Sr2MgAu (P4/mmm)

The starting structure is a calculated one from the Alexandria database (agm003171158).

Structure relaxed by r2SCAN in our DFT code. Also run on that structure: the hybrid HSE06 (our DFT code) and r2SCAN+SOC (our DFT code). Relaxed separately: PBEsol (our DFT code).

Computing times, on virtual CPUs of a shared AMD EPYC server
Method | k-points | One run
r2SCAN (our DFT code) | 10×10×5 | 48 s on 1 CPU
r2SCAN (VASP) | 10×10×5 | not given
PBEsol (our DFT code) | 10×10×5 | 27 s on 1 CPU
TASK (VASP) | 10×10×5 | not given
r2SCAN+SOC (our DFT code) | 10×10×5 | 99 s on 1 CPU
HSE06 (our DFT code) | 10×10×5 | 77 s on 6 CPUs
One run is the wall time to compute the 4-atom cell from scratch, at fixed geometry with those k-points, plus any analysis of its bands, orbitals and charges, which differs between methods.

The Fermi velocity is from interpolated bands, which at times puts it 10 to 20% too low. HSE06 tends to make a metal's bands too wide and its moments too large, so a GGA is often nearer to measurement. The density of states is a broadened average over interpolated bands, and can be 20% or more from the value at the Fermi level itself.

Tetragonal, P4/mmm (No. 123), with a = 3.849 Å, c = 8.622 Å
Mg 1c (1/2, 1/2, 0)
Sr 2g (0, 0, 0.286)
Au 1d (1/2, 1/2, 1/2)

At 0 K, PBEsol finds no imaginary vibration at the zone centre.

Property | Method and value
Formation energy (eV/atom) | r2SCAN gives −0.401, PBEsol gives −0.370
Volume per atom (Å³) | r2SCAN gives 31.94, PBEsol gives 30.63
Bulk modulus (GPa) | PBEsol gives 29
Density of states at E_F (states/eV per atom) | r2SCAN gives 0.75, HSE06 gives 0.68, PBEsol gives 0.77, r2SCAN+SOC gives 0.69
Shear modulus (GPa) | PBEsol gives 16
Debye temperature from elasticity (K) | PBEsol gives 182
Highest phonon at Γ (cm⁻¹) | PBEsol gives 161
Mean Fermi velocity (10⁵ m/s) | r2SCAN gives 4.3, HSE06 gives 4.7, PBEsol gives 4.1, r2SCAN+SOC gives 4.2

It has no band gap in r2SCAN. It has none in HSE06 either. With 14×14×6 k-points in place of 10×10×5, r2SCAN gives a mean Fermi velocity of 4.9 × 10⁵ m/s.